Relaxed structures: InGaN2

Films of InGaN2 with (11-20) faces were cut to different thicknesses. Each has the bulk's composition, and bare surfaces. Indices refer to the conventional cell of the ordered crystal (R-3m). The in-plane lattice was held at the bulk's, and all atoms relaxed.

The (11-20) surface of InGaN2 (R-3m), 4.7 Å film, relaxed in PBEsol:
12
Lattice="5.4565 0 0 -1.8026 5.1242 0 0 0 16.1362" pbc="T T F"
In 2.728 0 6.385
N 0.753 1.281 6.615
N 2.901 3.843 6.615
Ga -0.901 2.562 6.677
Ga 0 0 8.068
N 3.733 1.256 8.068
In 1.827 2.562 8.068
N -0.079 3.869 8.068
N 0.753 1.281 9.522
Ga -0.901 2.562 9.46
N 2.901 3.843 9.522
In 2.728 0 9.751

The (11-20) surface of InGaN2 (R-3m), 6.3 Å film, relaxed in PBEsol:
16
Lattice="5.4565 0 0 -1.8026 5.1242 0 0 0 17.7043" pbc="T T F"
In 2.728 0 6.332
N 0.776 1.381 6.528
N 2.878 3.743 6.528
Ga -0.901 2.562 6.789
Ga 0 0 7.623
N 3.749 1.145 7.909
N -0.095 3.979 7.909
In 1.827 2.562 8.025
In 2.728 0 9.679
N 0.807 1.417 9.795
N 2.847 3.707 9.795
Ga -0.901 2.562 10.081
Ga 0 0 10.915
N 3.78 1.181 11.176
N -0.126 3.943 11.176
In 1.827 2.562 11.372

The (11-20) surface of InGaN2 (R-3m), 7.8 Å film, relaxed in PBEsol:
20
Lattice="5.4565 0 0 -1.8026 5.1242 0 0 0 19.2724" pbc="T T F"
In 2.728 0 6.369
N 0.751 1.296 6.601
N 2.903 3.829 6.601
Ga -0.901 2.562 6.722
Ga 0 0 7.962
N 3.737 1.247 8.02
In 1.827 2.562 8.003
N -0.083 3.877 8.02
In 2.728 0 9.636
N 0.764 1.289 9.636
Ga -0.901 2.562 9.636
N 2.89 3.836 9.636
Ga 0 0 11.311
N 3.737 1.247 11.252
In 1.827 2.562 11.27
N -0.083 3.877 11.252
Ga -0.901 2.562 12.55
N 0.751 1.296 12.672
N 2.903 3.829 12.672
In 2.728 0 12.903

The (11-20) surface of InGaN2 (R-3m), 9.4 Å film, relaxed in PBEsol:
24
Lattice="5.4565 0 0 -1.8026 5.1242 0 0 0 20.8405" pbc="T T F"
In 2.728 0 6.239
N 0.766 1.382 6.464
N 2.888 3.742 6.464
Ga -0.901 2.562 6.714
Ga 0 0 7.576
N 3.742 1.138 7.836
N -0.088 3.986 7.836
In 1.827 2.562 7.956
In 2.728 0 9.532
N 0.769 1.442 9.696
N 2.885 3.682 9.696
Ga -0.901 2.562 9.976
Ga 0 0 10.865
N 3.786 1.12 11.144
N -0.132 4.004 11.144
In 1.827 2.562 11.309
In 2.728 0 12.884
N 0.813 1.424 13.004
N 2.841 3.7 13.004
Ga -0.901 2.562 13.265
Ga 0 0 14.127
N 3.789 1.18 14.377
N -0.135 3.944 14.377
In 1.827 2.562 14.601
